Relaxed structures: Bi4Sb2S3

Biaxial strain was applied to Bi4Sb2S3 in the (0001) plane. Positive strain is tensile. Indices refer to the conventional cell of the ordered crystal (P-3m1). The atoms and the rest of the lattice relaxed, so that the only stress is the imposed one.

Bi4Sb2S3 (P-3m1), relaxed in LDA (GPAW):
{"group": "P-3m1", "cell": {"a": 4.184, "c": 15.916}, "sites": [["Bi", "2c", 0, 0, 0.351], ["Bi", "2d", "1/3", "2/3", 0.1079], ["S", "1a", 0, 0, 0], ["S", "2d", "1/3", "2/3", 0.4324], ["Sb", "2d", "1/3", "2/3", 0.7808]]}

Bi4Sb2S3 (P-3m1), +0.75% biaxial strain in the (0001) plane, relaxed in HSE06+D3 (VASP):
{"group": "P-3m1", "cell": {"a": 4.24, "c": 16.599}, "sites": [["Bi", "2c", 0, 0, 0.3404], ["Bi", "2d", "1/3", "2/3", 0.1056], ["S", "1a", 0, 0, 0], ["S", "2d", "1/3", "2/3", 0.4152], ["Sb", "2d", "1/3", "2/3", 0.7895]]}

Bi4Sb2S3 (P-3m1), +0.75% biaxial strain in the (0001) plane, relaxed in rVV10 (our DFT code):
{"group": "P-3m1", "cell": {"a": 4.35, "c": 16.407}, "sites": [["Bi", "2c", 0, 0, 0.3507], ["Bi", "2d", "1/3", "2/3", 0.1079], ["S", "1a", 0, 0, 0], ["S", "2d", "1/3", "2/3", 0.4286], ["Sb", "2d", "1/3", "2/3", 0.7827]]}

Bi4Sb2S3 (P-3m1), +0.75% biaxial strain in the (0001) plane, relaxed in r2SCAN+D3(BJ) (our DFT code):
{"group": "P-3m1", "cell": {"a": 4.261, "c": 16.337}, "sites": [["Bi", "2c", 0, 0, 0.3456], ["Bi", "2d", "1/3", "2/3", 0.107], ["S", "1a", 0, 0, 0], ["S", "2d", "1/3", "2/3", 0.4227], ["Sb", "2d", "1/3", "2/3", 0.7853]]}

Bi4Sb2S3 (P-3m1), +0.75% biaxial strain in the (0001) plane, relaxed in LDA (GPAW):
{"group": "P-3m1", "cell": {"a": 4.216, "c": 15.774}, "sites": [["Bi", "2c", 0, 0, 0.3517], ["Bi", "2d", "1/3", "2/3", 0.1079], ["S", "1a", 0, 0, 0], ["S", "2d", "1/3", "2/3", 0.4327], ["Sb", "2d", "1/3", "2/3", 0.7806]]}

Bi4Sb2S3 (P-3m1), +1.5% biaxial strain in the (0001) plane, relaxed in HSE06+D3 (VASP):
{"group": "P-3m1", "cell": {"a": 4.271, "c": 16.473}, "sites": [["Bi", "2c", 0, 0, 0.3408], ["Bi", "2d", "1/3", "2/3", 0.1056], ["S", "1a", 0, 0, 0], ["S", "2d", "1/3", "2/3", 0.415], ["Sb", "2d", "1/3", "2/3", 0.7894]]}

Bi4Sb2S3 (P-3m1), +1.5% biaxial strain in the (0001) plane, relaxed in rVV10 (our DFT code):
{"group": "P-3m1", "cell": {"a": 4.382, "c": 16.269}, "sites": [["Bi", "2c", 0, 0, 0.3514], ["Bi", "2d", "1/3", "2/3", 0.1079], ["S", "1a", 0, 0, 0], ["S", "2d", "1/3", "2/3", 0.4287], ["Sb", "2d", "1/3", "2/3", 0.7824]]}

Bi4Sb2S3 (P-3m1), +1.5% biaxial strain in the (0001) plane, relaxed in r2SCAN+D3(BJ) (our DFT code):
{"group": "P-3m1", "cell": {"a": 4.293, "c": 16.195}, "sites": [["Bi", "2c", 0, 0, 0.3464], ["Bi", "2d", "1/3", "2/3", 0.1071], ["S", "1a", 0, 0, 0], ["S", "2d", "1/3", "2/3", 0.4229], ["Sb", "2d", "1/3", "2/3", 0.7851]]}

Bi4Sb2S3 (P-3m1), +1.5% biaxial strain in the (0001) plane, relaxed in LDA (GPAW):
{"group": "P-3m1", "cell": {"a": 4.247, "c": 15.631}, "sites": [["Bi", "2c", 0, 0, 0.3524], ["Bi", "2d", "1/3", "2/3", 0.1079], ["S", "1a", 0, 0, 0], ["S", "2d", "1/3", "2/3", 0.4329], ["Sb", "2d", "1/3", "2/3", 0.7803]]}

Bi4Sb2S3 (P-3m1), +2.25% biaxial strain in the (0001) plane, relaxed in HSE06+D3 (VASP):
{"group": "P-3m1", "cell": {"a": 4.303, "c": 16.352}, "sites": [["Bi", "2c", 0, 0, 0.3412], ["Bi", "2d", "1/3", "2/3", 0.1056], ["S", "1a", 0, 0, 0], ["S", "2d", "1/3", "2/3", 0.4148], ["Sb", "2d", "1/3", "2/3", 0.7894]]}

Bi4Sb2S3 (P-3m1), +2.25% biaxial strain in the (0001) plane, relaxed in rVV10 (our DFT code):
{"group": "P-3m1", "cell": {"a": 4.414, "c": 16.132}, "sites": [["Bi", "2c", 0, 0, 0.352], ["Bi", "2d", "1/3", "2/3", 0.1079], ["S", "1a", 0, 0, 0], ["S", "2d", "1/3", "2/3", 0.4288], ["Sb", "2d", "1/3", "2/3", 0.7823]]}

Bi4Sb2S3 (P-3m1), +2.25% biaxial strain in the (0001) plane, relaxed in r2SCAN+D3(BJ) (our DFT code):
{"group": "P-3m1", "cell": {"a": 4.325, "c": 16.053}, "sites": [["Bi", "2c", 0, 0, 0.3471], ["Bi", "2d", "1/3", "2/3", 0.1072], ["S", "1a", 0, 0, 0], ["S", "2d", "1/3", "2/3", 0.4232], ["Sb", "2d", "1/3", "2/3", 0.7849]]}

Bi4Sb2S3 (P-3m1), +2.25% biaxial strain in the (0001) plane, relaxed in LDA (GPAW):
{"group": "P-3m1", "cell": {"a": 4.279, "c": 15.486}, "sites": [["Bi", "2c", 0, 0, 0.3531], ["Bi", "2d", "1/3", "2/3", 0.1079], ["S", "1a", 0, 0, 0], ["S", "2d", "1/3", "2/3", 0.4332], ["Sb", "2d", "1/3", "2/3", 0.7801]]}

Bi4Sb2S3 (P-3m1), +2.25% biaxial strain in the (0001) plane, other dimensions held, relaxed in HSE06+D3 (VASP):
{"group": "P-3m1", "cell": {"a": 4.303, "c": 16.725}, "sites": [["Bi", "2c", 0, 0, 0.3361], ["Bi", "2d", "1/3", "2/3", 0.1042], ["S", "1a", 0, 0, 0], ["S", "2d", "1/3", "2/3", 0.4083], ["Sb", "2d", "1/3", "2/3", 0.7928]]}

Bi4Sb2S3 (P-3m1), +2.25% biaxial strain in the (0001) plane, other dimensions held, relaxed in rVV10 (our DFT code):
{"group": "P-3m1", "cell": {"a": 4.414, "c": 16.548}, "sites": [["Bi", "2c", 0, 0, 0.3483], ["Bi", "2d", "1/3", "2/3", 0.1071], ["S", "1a", 0, 0, 0], ["S", "2d", "1/3", "2/3", 0.4238], ["Sb", "2d", "1/3", "2/3", 0.785]]}

Bi4Sb2S3 (P-3m1), +2.25% biaxial strain in the (0001) plane, other dimensions held, relaxed in r2SCAN+D3(BJ) (our DFT code):
{"group": "P-3m1", "cell": {"a": 4.325, "c": 16.478}, "sites": [["Bi", "2c", 0, 0, 0.3419], ["Bi", "2d", "1/3", "2/3", 0.1058], ["S", "1a", 0, 0, 0], ["S", "2d", "1/3", "2/3", 0.4165], ["Sb", "2d", "1/3", "2/3", 0.7884]]}

Bi4Sb2S3 (P-3m1), +2.25% biaxial strain in the (0001) plane, other dimensions held, relaxed in LDA (GPAW):
{"group": "P-3m1", "cell": {"a": 4.279, "c": 15.916}, "sites": [["Bi", "2c", 0, 0, 0.3486], ["Bi", "2d", "1/3", "2/3", 0.107], ["S", "1a", 0, 0, 0], ["S", "2d", "1/3", "2/3", 0.427], ["Sb", "2d", "1/3", "2/3", 0.7833]]}
